Relaxed structures: Sc4ZnC2Bi

In Sc4ZnC2Bi, one Sc atom in 16 (site 2 of 2) was replaced by Lu, Hf or W. All runs used one cell of 32 atoms, in which the atoms and the lattice relaxed.

Sc4ZnC2Bi (P-6m2), relaxed in PBEsol:
{"group": "P-6m2", "cell": {"a": 3.342, "c": 14.528}, "sites": [["Bi", "1d", "1/3", "2/3", 0.5], ["C", "2i", "2/3", "1/3", 0.2473], ["Sc", "2g", 0, 0, 0.3262], ["Sc", "2h", "1/3", "2/3", 0.1603], ["Zn", "1a", 0, 0, 0]]}

Sc4ZnC2Bi (P-6m2), relaxed in r2SCAN+SOC:
{"group": "P-6m2", "cell": {"a": 3.38, "c": 14.606}, "sites": [["Bi", "1d", "1/3", "2/3", 0.5], ["C", "2i", "2/3", "1/3", 0.2485], ["Sc", "2g", 0, 0, 0.3256], ["Sc", "2h", "1/3", "2/3", 0.1593], ["Zn", "1a", 0, 0, 0]]}

Lu substituting for Sc (site 2 of 2) in Sc4ZnC2Bi (P-6m2), 1 in 16, relaxed in r2SCAN:
{"group": "P3m1", "cell": {"a": 6.785, "c": 14.586}, "sites": [["Bi", "1a", 0, 0, 0.5004], ["Bi", "3d", 0.5, 0, 0.5005], ["C", "1c", "2/3", "1/3", 0.2512], ["C", "1c", "2/3", "1/3", 0.7497], ["C", "3d", 0.1658, 0.3316, 0.7538], ["C", "3d", 0.1673, 0.3347, 0.2471], ["Lu", "1a", 0, 0, 0.1456], ["Sc", "1a", 0, 0, 0.8438], ["Sc", "1b", "1/3", "2/3", 0.3261], ["Sc", "1b", "1/3", "2/3", 0.6754], ["Sc", "3d", 0.0001, 0.5001, 0.1619], ["Sc", "3d", 0.0004, 0.5002, 0.8396], ["Sc", "3d", 0.3309, 0.1655, 0.3253], ["Sc", "3d", 0.3323, 0.1662, 0.675], ["Zn", "1b", "1/3", "2/3", 0.9989], ["Zn", "3d", 0.3955, 0.1978, 0.9999]]}

Lu substituting for Sc (site 2 of 2) in Sc4ZnC2Bi (P-6m2), 1 in 16, relaxed in PBEsol:
{"group": "P3m1", "cell": {"a": 6.716, "c": 14.463}, "sites": [["Bi", "1a", 0, 0, 0.5004], ["Bi", "3d", 0.5, 0.0001, 0.5004], ["C", "1c", "2/3", "1/3", 0.2502], ["C", "1c", "2/3", "1/3", 0.7508], ["C", "3d", 0.1657, 0.3315, 0.7548], ["C", "3d", 0.1671, 0.3343, 0.2461], ["Lu", "1a", 0, 0, 0.1467], ["Sc", "1a", 0, 0, 0.8432], ["Sc", "1b", "1/3", "2/3", 0.3266], ["Sc", "1b", "1/3", "2/3", 0.6747], ["Sc", "3d", 0.3312, 0.1656, 0.3261], ["Sc", "3d", 0.3322, 0.1661, 0.6743], ["Sc", "3d", 0.5, 0, 0.8386], ["Sc", "3d", 0.5001, 0.0002, 0.1626], ["Zn", "1b", "1/3", "2/3", 0.9994], ["Zn", "3d", 0.3968, 0.1984, 0.9997]]}

Hf substituting for Sc (site 2 of 2) in Sc4ZnC2Bi (P-6m2), 1 in 16, relaxed in r2SCAN:
{"group": "P3m1", "cell": {"a": 6.757, "c": 14.568}, "sites": [["Bi", "1a", 0, 0, 0.4998], ["Bi", "3d", 0.001, 0.5005, 0.4995], ["C", "1c", "2/3", "1/3", 0.2458], ["C", "1c", "2/3", "1/3", 0.7548], ["C", "3d", 0.1636, 0.3271, 0.2465], ["C", "3d", 0.167, 0.3339, 0.752], ["Hf", "1a", 0, 0, 0.1646], ["Sc", "1a", 0, 0, 0.8377], ["Sc", "1b", "1/3", "2/3", 0.3223], ["Sc", "1b", "1/3", "2/3", 0.6753], ["Sc", "3d", 0.0001, 0.5001, 0.8431], ["Sc", "3d", 0.3344, 0.1672, 0.6752], ["Sc", "3d", 0.3385, 0.1692, 0.326], ["Sc", "3d", 0.5016, 0.0031, 0.1554], ["Zn", "1b", "1/3", "2/3", 0.0004], ["Zn", "3d", 0.2903, 0.1451, 0.0022]]}

Hf substituting for Sc (site 2 of 2) in Sc4ZnC2Bi (P-6m2), 1 in 16, relaxed in PBEsol:
{"group": "P3m1", "cell": {"a": 6.683, "c": 14.491}, "sites": [["Bi", "1a", 0, 0, 0.4998], ["Bi", "3d", 0.0009, 0.5004, 0.4996], ["C", "1c", "2/3", "1/3", 0.2451], ["C", "1c", "2/3", "1/3", 0.7552], ["C", "3d", 0.1641, 0.3282, 0.246], ["C", "3d", 0.167, 0.3341, 0.7524], ["Hf", "1a", 0, 0, 0.1657], ["Sc", "1a", 0, 0, 0.836], ["Sc", "1b", "1/3", "2/3", 0.3239], ["Sc", "1b", "1/3", "2/3", 0.6742], ["Sc", "3d", 0.0001, 0.5001, 0.8416], ["Sc", "3d", 0.3345, 0.1673, 0.674], ["Sc", "3d", 0.3382, 0.1691, 0.327], ["Sc", "3d", 0.5014, 0.0029, 0.1571], ["Zn", "1b", "1/3", "2/3", 0.0003], ["Zn", "3d", 0.2885, 0.1443, 0.0022]]}

W substituting for Sc (site 2 of 2) in Sc4ZnC2Bi (P-6m2), 1 in 16, relaxed in r2SCAN:
{"group": "P3m1", "cell": {"a": 6.749, "c": 14.313}, "sites": [["Bi", "1a", 0, 0, 0.4985], ["Bi", "3d", 0.002, 0.501, 0.498], ["C", "1c", "2/3", "1/3", 0.2406], ["C", "1c", "2/3", "1/3", 0.76], ["C", "3d", 0.1579, 0.3157, 0.2385], ["C", "3d", 0.1668, 0.3335, 0.7545], ["Sc", "1a", 0, 0, 0.8383], ["Sc", "1b", "1/3", "2/3", 0.3158], ["Sc", "1b", "1/3", "2/3", 0.6777], ["Sc", "3d", 0.3352, 0.1676, 0.6767], ["Sc", "3d", 0.3446, 0.1723, 0.3238], ["Sc", "3d", 0.5, 0, 0.8485], ["Sc", "3d", 0.5024, 0.0047, 0.1495], ["W", "1a", 0, 0, 0.1745], ["Zn", "1b", "1/3", "2/3", 0.9981], ["Zn", "3d", 0.2621, 0.131, 0.0092]]}

W substituting for Sc (site 2 of 2) in Sc4ZnC2Bi (P-6m2), 1 in 16, relaxed in PBEsol:
{"group": "P3m1", "cell": {"a": 6.677, "c": 14.228}, "sites": [["Bi", "1a", 0, 0, 0.4986], ["Bi", "3d", 0.0016, 0.5008, 0.4983], ["C", "1c", "2/3", "1/3", 0.2398], ["C", "1c", "2/3", "1/3", 0.7603], ["C", "3d", 0.159, 0.3181, 0.2382], ["C", "3d", 0.167, 0.334, 0.7553], ["Sc", "1a", 0, 0, 0.8378], ["Sc", "1b", "1/3", "2/3", 0.3169], ["Sc", "1b", "1/3", "2/3", 0.6767], ["Sc", "3d", 0.3351, 0.1676, 0.6759], ["Sc", "3d", 0.3437, 0.1719, 0.3242], ["Sc", "3d", 0.5003, 0.0007, 0.8473], ["Sc", "3d", 0.5025, 0.005, 0.1504], ["W", "1a", 0, 0, 0.1745], ["Zn", "1b", "1/3", "2/3", 0.9984], ["Zn", "3d", 0.2644, 0.1322, 0.0095]]}

W substituting for Sc (site 2 of 2) in Sc4ZnC2Bi (P-6m2), 1 in 16, relaxed in r2SCAN+SOC:
{"group": "P3m1", "cell": {"a": 6.754, "c": 14.279}, "sites": [["Bi", "1a", 0, 0, 0.4985], ["Bi", "3d", 0.002, 0.501, 0.4981], ["C", "1c", "2/3", "1/3", 0.2409], ["C", "1c", "2/3", "1/3", 0.7597], ["C", "3d", 0.1578, 0.3157, 0.2389], ["C", "3d", 0.1668, 0.3335, 0.7541], ["Sc", "1a", 0, 0, 0.838], ["Sc", "1b", "1/3", "2/3", 0.3161], ["Sc", "1b", "1/3", "2/3", 0.6773], ["Sc", "3d", 0, 0.5, 0.8485], ["Sc", "3d", 0.3353, 0.1676, 0.6763], ["Sc", "3d", 0.3446, 0.1723, 0.3242], ["Sc", "3d", 0.5024, 0.0048, 0.1496], ["W", "1a", 0, 0, 0.1747], ["Zn", "1b", "1/3", "2/3", 0.9981], ["Zn", "3d", 0.2618, 0.1309, 0.0091]]}
